Relaxed structures: Ti3Cu4Si2

Films of Ti3Cu4Si2 with (10-10) faces were cut to different thicknesses. Each has the bulk's composition, and bare surfaces. Indices refer to the conventional cell of the ordered crystal (P-62m). The in-plane lattice was held at the bulk's, and all atoms relaxed.

The (10-10) surface of Ti3Cu4Si2 (P-62m), 5.2 Å film, relaxed in r2SCAN:
9
Lattice="6.0617 0 0 0 3.8187 0 0 0 17.359" pbc="T T F"
Ti 4.404 0 6.688
Si 6.045 1.909 6.847
Cu 2.252 1.909 7.414
Ti 0.463 0 8.68
Cu 2.982 0 8.68
Cu 4.492 1.909 8.68
Cu 2.252 1.909 9.945
Si 6.045 1.909 10.512
Ti 4.404 0 10.671

The (10-10) surface of Ti3Cu4Si2 (P-62m), 5.2 Å film, relaxed in PBEsol:
9
Lattice="6.0363 0 0 0 3.7946 0 0 0 17.359" pbc="T T F"
Ti 4.373 0 6.69
Si 6.022 1.897 6.854
Cu 2.247 1.897 7.41
Ti 0.46 0 8.68
Cu 2.974 0 8.68
Cu 4.482 1.897 8.68
Cu 2.247 1.897 9.949
Si 6.022 1.897 10.505
Ti 4.373 0 10.669

The (10-10) surface of Ti3Cu4Si2 (P-62m), 10.5 Å film, relaxed in r2SCAN:
18
Lattice="6.0617 0 0 0 3.8187 0 0 0 22.5862" pbc="T T F"
Ti 4.353 0 6.71
Si 6.014 1.909 6.776
Cu 2.189 1.909 7.509
Ti 0.48 0 8.53
Cu 4.513 1.909 8.648
Cu 3.019 0 8.745
Cu 2.328 1.909 10.03
Si 0.029 1.909 10.355
Ti 4.353 0 10.916
Ti 1.323 0 11.671
Si 3.06 1.909 12.232
Cu 5.359 1.909 12.556
Cu 6.05 0 13.841
Cu 1.482 1.909 13.938
Ti 3.51 0 14.056
Cu 5.219 1.909 15.078
Si 2.983 1.909 15.81
Ti 1.322 0 15.876

The (10-10) surface of Ti3Cu4Si2 (P-62m), 10.5 Å film, relaxed in PBEsol:
18
Lattice="6.0363 0 0 0 3.7946 0 0 0 22.5862" pbc="T T F"
Ti 4.323 0 6.725
Si 5.992 1.897 6.798
Cu 2.19 1.897 7.51
Ti 0.481 0 8.552
Cu 4.496 1.897 8.658
Cu 3.007 0 8.757
Cu 2.317 1.897 10.031
Si 0.027 1.897 10.361
Ti 4.33 0 10.913
Ti 1.312 0 11.673
Si 3.045 1.897 12.225
Cu 5.335 1.897 12.555
Cu 6.025 0 13.829
Cu 1.478 1.897 13.928
Ti 3.499 0 14.034
Cu 5.208 1.897 15.077
Si 2.974 1.897 15.788
Ti 1.305 0 15.862

The (10-10) surface of Ti3Cu4Si2 (P-62m), 15.7 Å film, relaxed in r2SCAN:
27
Lattice="6.0617 0 0 0 3.8187 0 0 0 27.8134" pbc="T T F"
Ti 4.343 0 6.696
Si 6.003 1.909 6.768
Cu 2.179 1.909 7.484
Ti 0.467 0 8.527
Cu 4.502 1.909 8.641
Cu 3 0 8.718
Cu 2.3 1.909 10.002
Si 0.01 1.909 10.368
Ti 4.34 0 10.871
Ti 1.281 0 11.69
Si 3.061 1.909 12.174
Cu 5.351 1.909 12.6
Cu 0.035 0 13.907
Ti 3.562 0 13.907
Cu 1.527 1.909 13.907
Cu 5.351 1.909 15.214
Si 3.061 1.909 15.64
Ti 1.281 0 16.123
Ti 4.34 0 16.942
Si 0.01 1.909 17.446
Cu 2.3 1.909 17.812
Cu 3 0 19.096
Cu 4.502 1.909 19.172
Ti 0.467 0 19.286
Cu 2.179 1.909 20.329
Si 6.003 1.909 21.046
Ti 4.343 0 21.118

The (10-10) surface of Ti3Cu4Si2 (P-62m), 15.7 Å film, relaxed in PBEsol:
27
Lattice="6.0363 0 0 0 3.7946 0 0 0 27.8134" pbc="T T F"
Ti 4.314 0 6.722
Si 5.982 1.897 6.801
Cu 2.181 1.897 7.497
Ti 0.468 0 8.56
Cu 2.99 0 8.743
Cu 4.486 1.897 8.663
Cu 2.289 1.897 10.015
Si 0.008 1.897 10.384
Ti 4.319 0 10.883
Ti 1.274 0 11.703
Si 3.047 1.897 12.181
Cu 5.327 1.897 12.607
Cu 0.033 0 13.907
Ti 3.548 0 13.907
Cu 1.518 1.897 13.907
Cu 5.327 1.897 15.207
Si 3.047 1.897 15.633
Ti 1.274 0 16.11
Ti 4.319 0 16.93
Si 0.008 1.897 17.429
Cu 2.289 1.897 17.799
Cu 2.99 0 19.07
Cu 4.486 1.897 19.15
Ti 0.468 0 19.254
Cu 2.181 1.897 20.316
Si 5.982 1.897 21.013
Ti 4.314 0 21.091

The (10-10) surface of Ti3Cu4Si2 (P-62m), 20.9 Å film, relaxed in r2SCAN:
36
Lattice="6.0617 0 0 0 3.8187 0 0 0 33.0406" pbc="T T F"
Ti 4.336 0 6.686
Si 5.997 1.909 6.757
Cu 2.172 1.909 7.474
Ti 0.46 0 8.516
Cu 4.497 1.909 8.631
Cu 2.994 0 8.708
Cu 2.297 1.909 9.992
Si 0.006 1.909 10.355
Ti 4.337 0 10.863
Ti 1.283 0 11.674
Si 3.057 1.909 12.165
Cu 5.344 1.909 12.585
Cu 0.023 0 13.882
Ti 3.553 0 13.902
Cu 1.519 1.909 13.895
Cu 5.329 1.909 15.191
Si 3.045 1.909 15.647
Ti 1.275 0 16.081
Ti 4.306 0 16.96
Si 0.014 1.909 17.393
Cu 2.298 1.909 17.85
Ti 0.522 0 19.139
Cu 4.55 1.909 19.145
Cu 3.054 0 19.159
Cu 2.313 1.909 20.455
Si 0.027 1.909 20.876
Ti 4.314 0 21.367
Ti 1.306 0 22.178
Si 3.037 1.909 22.685
Cu 5.328 1.909 23.048
Cu 6.025 0 24.332
Cu 1.466 1.909 24.41
Ti 3.491 0 24.525
Cu 5.203 1.909 25.566
Si 2.966 1.909 26.284
Ti 1.305 0 26.354

The (10-10) surface of Ti3Cu4Si2 (P-62m), 20.9 Å film, relaxed in PBEsol:
36
Lattice="6.0363 0 0 0 3.7946 0 0 0 33.0406" pbc="T T F"
Ti 4.307 0 6.724
Si 5.975 1.897 6.801
Cu 2.175 1.897 7.498
Ti 0.461 0 8.559
Cu 2.984 0 8.745
Cu 4.48 1.897 8.664
Cu 2.286 1.897 10.017
Si 0.005 1.897 10.383
Ti 4.315 0 10.886
Ti 1.275 0 11.699
Si 3.044 1.897 12.183
Cu 5.322 1.897 12.603
Cu 0.022 0 13.894
Ti 3.539 0 13.913
Cu 1.511 1.897 13.907
Cu 5.306 1.897 15.196
Si 3.032 1.897 15.651
Ti 1.269 0 16.082
Ti 4.287 0 16.959
Si 0.014 1.897 17.389
Cu 2.288 1.897 17.845
Ti 0.521 0 19.128
Cu 3.04 0 19.147
Cu 4.529 1.897 19.134
Cu 2.303 1.897 20.438
Si 0.026 1.897 20.858
Ti 4.293 0 21.342
Ti 1.297 0 22.155
Si 3.023 1.897 22.657
Cu 5.304 1.897 23.024
Cu 6.002 0 24.296
Cu 1.462 1.897 24.377
Ti 3.479 0 24.481
Cu 5.193 1.897 25.542
Si 2.957 1.897 26.24
Ti 1.289 0 26.317
